Relaxed structures: Bi2Sb2SeTe5

Sheets with different numbers of (001) layers were taken from layered Bi2Sb2SeTe5, stacked as in the bulk. Indices refer to the conventional cell of the ordered crystal (P-1). Each sheet stands free in vacuum, and its atoms and in-plane lattice relaxed.

A sheet of Bi2Sb2SeTe5 (C2/m), 1 layer, relaxed in PBE+D3(BJ) (VASP):
10
Lattice="7.377 0.0103 0 -0.0059 4.2538 0 0 0 20.414" pbc="T T F"
Te 4.816 0.007 6.44
Te 1.311 2.129 6.642
Bi 6.071 2.135 8.22
Sb 2.525 0.004 8.36
Te 0 0 10.207
Se 3.686 2.132 10.207
Sb 4.852 0.007 12.054
Bi 1.3 2.129 12.194
Te 6.06 2.135 13.772
Te 2.561 0.004 13.974

A sheet of Bi2Sb2SeTe5 (C2/m), 2 layers, relaxed in PBE+D3(BJ) (VASP):
20
Lattice="7.3991 0.0102 0 -0.006 4.267 0 0 0 30.4351" pbc="T T F"
Te 4.83 0.016 6.435
Te 1.335 2.145 6.645
Bi 6.095 2.152 8.196
Sb 2.54 0.013 8.361
Te 7.396 0.02 10.182
Se 3.726 2.149 10.204
Sb 4.887 0.017 12.059
Bi 1.31 2.145 12.135
Te 6.118 2.152 13.783
Te 2.554 0.014 13.922
Te 3.687 2.149 16.513
Te 0.123 0.011 16.653
Bi 4.931 0.017 18.3
Sb 1.354 2.146 18.376
Se 2.515 0.014 20.231
Te 6.243 2.153 20.253
Sb 3.701 2.15 22.074
Bi 0.146 0.011 22.239
Te 4.905 0.018 23.79
Te 1.41 2.146 24.001
